Relaxed structures: Au2S

Hydrostatic pressure was applied to Au2S. The atoms and the lattice relaxed at each pressure.

Au2S (Pn-3m), relaxed in HSE06 (VASP):
{"group": "Pn-3m", "origin": 2, "cell": {"a": 5.304}, "sites": [["Au", "4c", 0, 0, 0.5], ["S", "2a", 0.25, 0.25, 0.25]]}

Au2S (Pn-3m), relaxed in rMS-RPBEl (VASP):
{"group": "Pn-3m", "origin": 2, "cell": {"a": 5.291}, "sites": [["Au", "4c", 0, 0, 0.5], ["S", "2a", 0.25, 0.25, 0.25]]}

Au2S (Pn-3m), at 1 GPa, relaxed in HSE06 (VASP):
{"group": "Pn-3m", "origin": 2, "cell": {"a": 5.28}, "sites": [["Au", "4c", 0, 0, 0.5], ["S", "2a", 0.25, 0.25, 0.25]]}

Au2S (Pn-3m), at 1 GPa, relaxed in rMS-RPBEl (VASP):
{"group": "Pn-3m", "origin": 2, "cell": {"a": 5.267}, "sites": [["Au", "4c", 0, 0, 0.5], ["S", "2a", 0.25, 0.25, 0.25]]}

Au2S (Pn-3m), at 2 GPa, relaxed in HSE06 (VASP):
{"group": "Pn-3m", "origin": 2, "cell": {"a": 5.258}, "sites": [["Au", "4c", 0, 0, 0.5], ["S", "2a", 0.25, 0.25, 0.25]]}

Au2S (Pn-3m), at 2 GPa, relaxed in rMS-RPBEl (VASP):
{"group": "Pn-3m", "origin": 2, "cell": {"a": 5.245}, "sites": [["Au", "4c", 0, 0, 0.5], ["S", "2a", 0.25, 0.25, 0.25]]}

Au2S (Pn-3m), at 4 GPa, relaxed in HSE06 (VASP):
{"group": "Pn-3m", "origin": 2, "cell": {"a": 5.217}, "sites": [["Au", "4c", 0, 0, 0.5], ["S", "2a", 0.25, 0.25, 0.25]]}

Au2S (Pn-3m), at 4 GPa, relaxed in rMS-RPBEl (VASP):
{"group": "Pn-3m", "origin": 2, "cell": {"a": 5.205}, "sites": [["Au", "4c", 0, 0, 0.5], ["S", "2a", 0.25, 0.25, 0.25]]}
